Relaxed structures: Sn4S5Se3

Sheets with different numbers of (100) layers were taken from layered Sn4S5Se3, stacked as in the bulk. Indices refer to the conventional cell of the ordered crystal (Cm). On the hexagonal axes of the simpler crystal in which S and Se aren't told apart, (100) is of the type {0001}. Each sheet stands free in vacuum, and its atoms and in-plane lattice relaxed.

Sn4S5Se3 (Cm), relaxed in PBE+D3(BJ) (VASP):
{"group": "Cm", "cell": {"a": 13.453, "b": 3.734, "c": 12.921, "beta": 118.51}, "sites": [["S", "2a", 0.1245, 0.5, 0.1483], ["S", "2a", 0.1248, 0.5, 0.6424], ["S", "2a", 0.1272, 0, 0.3981], ["S", "2a", 0.3764, 0.5, 0.6012], ["S", "2a", 0.3774, 0, 0.3572], ["Se", "2a", 0.1364, 0, 0.9004], ["Se", "2a", 0.364, 0, 0.8461], ["Se", "2a", 0.3651, 0.5, 0.1043], ["Sn", "2a", 0.0005, 0, 0.0024], ["Sn", "2a", 0.0007, 0, 0.4993], ["Sn", "2a", 0.0035, 0.5, 0.2554], ["Sn", "2a", 0.4994, 0, 0.7449]]}

A sheet of Sn4S5Se3 (Cm), 1 layer, relaxed in PBE+D3(BJ) (VASP):
12
Lattice="3.7283 0 0 0 12.8797 0 0 0 16.2205" pbc="T T F"
Se 0 2.126 6.453
S 1.864 5.407 6.587
S 0 8.604 6.647
S 1.864 11.758 6.681
Sn 1.864 3.271 8.056
Sn 0 6.45 8.069
Sn 1.864 9.62 8.145
Sn 0 12.858 8.128
S 0 4.331 9.522
S 1.864 7.462 9.563
Se 1.864 1.134 9.724
Se 0 10.697 9.778

A sheet of Sn4S5Se3 (Cm), 2 layers, relaxed in PBE+D3(BJ) (VASP):
24
Lattice="3.7313 0 0 0 12.8973 0 0 0 22.132" pbc="T T F"
Se 0 2.147 6.449
S 1.866 5.411 6.607
S 0 8.584 6.615
S 1.866 11.777 6.636
Sn 1.866 3.278 8.069
Sn 0 6.453 8.089
Sn 1.866 9.624 8.086
Sn 0 12.875 8.087
S 0 4.335 9.541
S 1.866 7.49 9.558
Se 1.866 1.12 9.696
Se 0 10.697 9.714
Se 1.866 11.842 12.425
S 0 2.204 12.534
S 1.866 5.402 12.542
S 0 8.578 12.59
Sn 0 0.079 14.036
Sn 1.866 3.264 13.992
Sn 0 6.43 14.028
Sn 1.866 9.667 14.055
S 1.866 1.156 15.48
S 0 4.287 15.474
Se 1.866 7.496 15.673
Se 0 10.812 15.666
